Relaxed structures: KZnAs

In KZnAs, every K atom was replaced by Li or Rb. Each began in the structure of KZnAs, and the atoms and the lattice relaxed within its symmetry.

KZnAs (P4/nmm), relaxed in HSE06 (VASP) (doubtful: two programs disagree under PBEsol):
{"group": "P4/nmm", "origin": 2, "cell": {"a": 4.333, "c": 7.872}, "sites": [["As", "2c", 0.25, 0.25, 0.1863], ["K", "2c", 0.25, 0.25, 0.6555], ["Zn", "2a", 0.25, 0.75, 0]]}

KZnAs (P4/nmm), relaxed in PBEsol (Quantum ESPRESSO) (doubtful: two programs disagree under PBEsol):
{"group": "P4/nmm", "origin": 2, "cell": {"a": 4.268, "c": 7.727}, "sites": [["As", "2c", 0.25, 0.25, 0.1895], ["K", "2c", 0.25, 0.25, 0.6557], ["Zn", "2a", 0.25, 0.75, 0]]}

KZnAs (P4/nmm), relaxed in r2SCAN (VASP) (doubtful: two programs disagree under PBEsol):
{"group": "P4/nmm", "origin": 2, "cell": {"a": 4.315, "c": 7.812}, "sites": [["As", "2c", 0.25, 0.25, 0.1866], ["K", "2c", 0.25, 0.25, 0.6553], ["Zn", "2a", 0.25, 0.75, 0]]}

KZnAs (P4/nmm), relaxed in LDA (VASP):
{"group": "P4/nmm", "origin": 2, "cell": {"a": 4.221, "c": 7.598}, "sites": [["As", "2c", 0.25, 0.25, 0.191], ["K", "2c", 0.25, 0.25, 0.6544], ["Zn", "2a", 0.25, 0.75, 0]]}

KZnAs (P4/nmm), relaxed in N12 (VASP):
{"group": "P4/nmm", "origin": 2, "cell": {"a": 4.268, "c": 7.859}, "sites": [["As", "2c", 0.25, 0.25, 0.1858], ["K", "2c", 0.25, 0.25, 0.6632], ["Zn", "2a", 0.25, 0.75, 0]]}

KZnAs (P4/nmm), relaxed in r2SCAN0 (VASP):
{"group": "P4/nmm", "origin": 2, "cell": {"a": 4.305, "c": 7.767}, "sites": [["As", "2c", 0.25, 0.25, 0.1867], ["K", "2c", 0.25, 0.25, 0.6533], ["Zn", "2a", 0.25, 0.75, 0]]}

LiZnAs (P4/nmm), relaxed in PBEsol (Quantum ESPRESSO):
{"group": "P4/nmm", "origin": 2, "cell": {"a": 3.974, "c": 6.427}, "sites": [["As", "2c", 0.25, 0.25, 0.2489], ["Li", "2c", 0.25, 0.25, 0.6551], ["Zn", "2a", 0.25, 0.75, 0]]}

LiZnAs (P4/nmm), relaxed in r2SCAN (VASP):
{"group": "P4/nmm", "origin": 2, "cell": {"a": 4.011, "c": 6.473}, "sites": [["As", "2c", 0.25, 0.25, 0.2446], ["Li", "2c", 0.25, 0.25, 0.6495], ["Zn", "2a", 0.25, 0.75, 0]]}

LiZnAs (P4/nmm), relaxed in LDA (VASP):
{"group": "P4/nmm", "origin": 2, "cell": {"a": 3.934, "c": 6.342}, "sites": [["As", "2c", 0.25, 0.25, 0.25], ["Li", "2c", 0.25, 0.25, 0.6559], ["Zn", "2a", 0.25, 0.75, 0]]}

LiZnAs (P4/nmm), relaxed in N12 (VASP):
{"group": "P4/nmm", "origin": 2, "cell": {"a": 3.944, "c": 6.373}, "sites": [["As", "2c", 0.25, 0.25, 0.2535], ["Li", "2c", 0.25, 0.25, 0.6681], ["Zn", "2a", 0.25, 0.75, 0]]}

RbZnAs (P4/nmm), relaxed in PBEsol (Quantum ESPRESSO):
{"group": "P4/nmm", "origin": 2, "cell": {"a": 4.33, "c": 8.134}, "sites": [["As", "2c", 0.25, 0.25, 0.1762], ["Rb", "2c", 0.25, 0.25, 0.6572], ["Zn", "2a", 0.25, 0.75, 0]]}

RbZnAs (P4/nmm), relaxed in r2SCAN (VASP):
{"group": "P4/nmm", "origin": 2, "cell": {"a": 4.377, "c": 8.239}, "sites": [["As", "2c", 0.25, 0.25, 0.1732], ["Rb", "2c", 0.25, 0.25, 0.6558], ["Zn", "2a", 0.25, 0.75, 0]]}

RbZnAs (P4/nmm), relaxed in LDA (VASP):
{"group": "P4/nmm", "origin": 2, "cell": {"a": 4.277, "c": 7.965}, "sites": [["As", "2c", 0.25, 0.25, 0.1784], ["Rb", "2c", 0.25, 0.25, 0.6531], ["Zn", "2a", 0.25, 0.75, 0]]}

RbZnAs (P4/nmm), relaxed in N12 (VASP):
{"group": "P4/nmm", "origin": 2, "cell": {"a": 4.326, "c": 8.432}, "sites": [["As", "2c", 0.25, 0.25, 0.1694], ["Rb", "2c", 0.25, 0.25, 0.6697], ["Zn", "2a", 0.25, 0.75, 0]]}

RbZnAs (P4/nmm), relaxed in r2SCAN0 (VASP):
{"group": "P4/nmm", "origin": 2, "cell": {"a": 4.356, "c": 8.198}, "sites": [["As", "2c", 0.25, 0.25, 0.174], ["Rb", "2c", 0.25, 0.25, 0.6534], ["Zn", "2a", 0.25, 0.75, 0]]}

RbZnAs (P4/nmm), held on the lattice of KZnAs, relaxed in HSE06 (VASP) (doubtful: two programs disagree under PBEsol):
{"group": "P4/nmm", "origin": 2, "cell": {"a": 4.333, "c": 7.87}, "sites": [["As", "2c", 0.25, 0.25, 0.182], ["Rb", "2c", 0.25, 0.25, 0.6459], ["Zn", "2a", 0.25, 0.75, 0]]}

RbZnAs (P4/nmm), held on the lattice of KZnAs, relaxed in PBEsol (Quantum ESPRESSO) (doubtful: two programs disagree under PBEsol):
{"group": "P4/nmm", "origin": 2, "cell": {"a": 4.275, "c": 7.702}, "sites": [["As", "2c", 0.25, 0.25, 0.1848], ["Rb", "2c", 0.25, 0.25, 0.6461], ["Zn", "2a", 0.25, 0.75, 0]]}

RbZnAs (P4/nmm), held on the lattice of KZnAs, relaxed in r2SCAN (VASP) (doubtful: two programs disagree under PBEsol):
{"group": "P4/nmm", "origin": 2, "cell": {"a": 4.317, "c": 7.801}, "sites": [["As", "2c", 0.25, 0.25, 0.1816], ["Rb", "2c", 0.25, 0.25, 0.6443], ["Zn", "2a", 0.25, 0.75, 0]]}

RbZnAs (P4/nmm), held on the lattice of KZnAs, relaxed in LDA (VASP):
{"group": "P4/nmm", "origin": 2, "cell": {"a": 4.23, "c": 7.568}, "sites": [["As", "2c", 0.25, 0.25, 0.1859], ["Rb", "2c", 0.25, 0.25, 0.6441], ["Zn", "2a", 0.25, 0.75, 0]]}

RbZnAs (P4/nmm), held on the lattice of KZnAs, relaxed in N12 (VASP):
{"group": "P4/nmm", "origin": 2, "cell": {"a": 4.272, "c": 7.842}, "sites": [["As", "2c", 0.25, 0.25, 0.1816], ["Rb", "2c", 0.25, 0.25, 0.6523], ["Zn", "2a", 0.25, 0.75, 0]]}
